Crystal record: LaIr3Pb2 (P6/mmm)

LaIr3Pb2 was derived from LaIr3Ge2 (P6/mmm) by replacing Ge by Pb.

Method
PBEsol: plane-wave DFT (our DFT code), gave the structure
PET-MAD-S 1.6: machine-learned potential, relaxed for itself
r2SCAN+rVV10: meta-GGA DFT (our DFT code), relaxed for itself
optB86b-vdW: plane-wave DFT (VASP), relaxed for itself

Computing times, on virtual CPUs of a shared Intel Xeon (Granite Rapids) server
Method | k-points | One run
PBEsol (our DFT code) | 8×8×10 | 91 s on 1 CPU
optB86b-vdW (VASP) | 8×8×10 | not given
r2SCAN+rVV10 (our DFT code) | 8×8×10 | 2.2 min on 1 CPU
PET-MAD-S 1.6 | n/a | under 1 s on 1 CPU
One run is the wall time to compute the 6-atom cell from scratch, at fixed geometry with those k-points, plus any analysis of its bands, orbitals and charges, which differs between methods.

A machine-learned potential finds that this structure, once disturbed, distorts and gains at least 92 meV per atom. The density of states is a broadened average over interpolated bands, and can be 20% or more from the value at the Fermi level itself.

Structure
The crystal is hexagonal (P6/mmm). Its primitive cell in extended XYZ format, in Å:
6
Lattice="5.0301 0 2.9041 -5.0301 0 2.9041 0 -4.2745 0" pbc="T T T"
Pb -1.677 0 2.904
Pb 1.677 0 2.904
La 0 0 0
Ir -2.515 -2.137 1.452
Ir 2.515 -2.137 1.452
Ir 0 -2.137 2.904

Stability
At 0 K, PBEsol finds it unstable, with imaginary vibration at the zone centre (down to 69i cm⁻¹). In PBEsol it is unstable against its elements.

Properties
Property | Method and value
Formation energy (eV/atom) | PBEsol gives 0.044, PET-MAD-S 1.6 gives −0.060, r2SCAN+rVV10 gives −0.050, optB86b-vdW gives 0.025
Volume per atom (Å³) | PBEsol gives 20.81, PET-MAD-S 1.6 gives 21.11, r2SCAN+rVV10 gives 21.00, optB86b-vdW gives 21.30
Bulk modulus (GPa) | PET-MAD-S 1.6 gives 144
Density of states at E_F (states/eV per atom) | PBEsol gives 0.53, r2SCAN+rVV10 gives 0.50, optB86b-vdW gives 0.55
Highest phonon at Γ (cm⁻¹) | PBEsol gives 196, PET-MAD-S 1.6 gives 198

It has no band gap in PBEsol.